PtCu4Al2 (R3m)

The starting structure is that of Cu (Fm-3m), with 1/7 of the Cu replaced by Pt and 2/7 of the Cu replaced by Al in one ordered arrangement.

PBEsol: plane-wave DFT (VASP), gave the structure
PET-OMAD-S: machine-learned potential, relaxed for itself

Computing times, on virtual CPUs of a shared server
Method | k-points | One run
PBEsol (VASP) | 16×16×16 | 3.9 min on 6 CPUs
TPSS (VASP) | 16×16×16 | 10 min on 16 CPUs
PET-OMAD-S | n/a | under 1 s on 1 CPU
One run is the wall time to compute the 7-atom cell from scratch, at fixed geometry with those k-points, plus any analysis of its bands, orbitals and charges, which differs between methods.

The density of states is a broadened average over interpolated bands, and can be 20% or more from the value at the Fermi level itself. The k-mesh alone can make changes of about 3% in the density of states, so its trend here is hardly resolved.

The crystal is trigonal (R3m). Its primitive cell in POSCAR format:
PtCu4Al2
1.0
0 -1.3519 -2.3416
0 -2.7038 0
-14.5499 1.3519 0.7805
Al Cu Pt
2 4 1
Direct
0.288 0.288 0.8639
0.5672 0.5672 0.7017
0.0003 0.0003 0.001
0.8545 0.8545 0.5634
0.1426 0.1426 0.4278
0.4314 0.4314 0.2942
0.716 0.716 0.148

Method | Formation energy (eV/atom) | Volume per atom (Å³) | Bulk modulus (GPa) | Density of states at E_F (states/eV per atom)
PBEsol | −0.061 | 13.16 | n/a | 0.33
PET-OMAD-S | −0.059 | 13.13 | 139 | n/a

It has no band gap in PBEsol. The force field EAM disagrees on the bulk modulus, giving 98 GPa.

At 0 K, PET-OMAD-S finds no imaginary vibration at the zone centre.